Trigonal RbAuF6 from first principles

The starting structure is a calculated one from the Materials Cloud three-dimensional crystals database, as copied in the data set Massive Atomic Diversity.

Structure relaxed by r2SCAN in our DFT code. Also run on that structure: the hybrid HSE06 (our DFT code). Relaxed separately: PBEsol (our DFT code) and the machine-learned potential SevenNet-0+D3(BJ).

Computing times, on virtual CPUs of a shared AMD EPYC server
Method | k-points | One run
r2SCAN (our DFT code) | 5×5×5 | 18 s on 1 CPU
PBEsol (our DFT code) | 5×5×5 | 18 s on 1 CPU
r2SCAN+D3(BJ)-ATM (our DFT code) | 5×5×5 | 12 s on 1 CPU
RS-DDH (VASP) | 3×3×3 | not given
HSE06 (our DFT code) | 3×3×3 | 23 s on 1 CPU
HSE06+BSE (VASP) | 6×6×6 | not given
SevenNet-0+D3(BJ) | n/a | under 1 s on 1 CPU
One run is the wall time to compute the 8-atom cell from scratch, at fixed geometry with those k-points, plus any analysis of its bands, orbitals and charges, which differs between methods. One run of RS-DDH (VASP) leaves out the run for its permittivity. The time of a method with +BSE in its name includes its semilocal bands and screening, but not the run whose gap it borrows.

The crystal is trigonal, R-3 (No. 148, hexagonal axes), with a = 7.623 Å, c = 7.559 Å. Its sites are F 18f (0.1658, 0.4433, 0.016); Rb 3a (0, 0, 0); Au 3b (0, 0, 1/2). Au has 6 F at 1.91 Å.

Property | r2SCAN | HSE06 | PBEsol | SevenNet-0+D3(BJ)
Band gap (eV) | 2.87 | 4.52 | 2.38 | n/a
Formation energy (eV/atom) | −1.709 | n/a | −1.562 | −1.494
Volume per atom (Å³) | 15.85 | n/a | 16.48 | 16.66
Mean static permittivity | 4.5 | n/a | 5.6 | n/a
Bulk modulus (GPa) | n/a | n/a | 13 | 18
Harmonic-mean hole mass (m_e) | 4.59 | n/a | 4.62 | n/a
Long-wavelength refractive index | 1.57 | n/a | 1.57 | n/a
Shear modulus (GPa) | n/a | n/a | 7 | 7

In r2SCAN the gap is direct; the valence edge is mainly F p and Au d; the conduction edge is mainly F p and Au d. The hybrid RS-DDH in the program VASP disagrees on the band gap, giving 6.72 eV. Excitons were added by the Bethe-Salpeter equation (HSE06+BSE, in VASP), on r2SCAN bands moved rigidly to the gap of HSE06. In tests, such excitons' binding energies lay 10 to 90% above those of published calculations. The ions are held still. In a polar crystal their screening weakens the real binding, at times severalfold if it is well under 1 eV. HSE06's gap is often 1 to 3 eV too narrow in a wide-gap crystal, and about 1 eV in a thin film, which puts the excitons too low by as much, and an index up to 15% too high. In HSE06+BSE, the lowest direct exciton's binding energy is 4.30 eV and the lowest bright exciton's energy is 3.09 eV. The binding energy counts from the smallest direct gap, and that exciton is dark or weak.

The measured lattice constant a is 7.638 Å (quoted by Mazej et al., 2007), while r2SCAN gives 7.623 Å. The measured lattice constant c is 7.608 Å (quoted by Mazej et al., 2007), while r2SCAN gives 7.559 Å.

At 0 K, r2SCAN finds no imaginary vibration at the zone centre.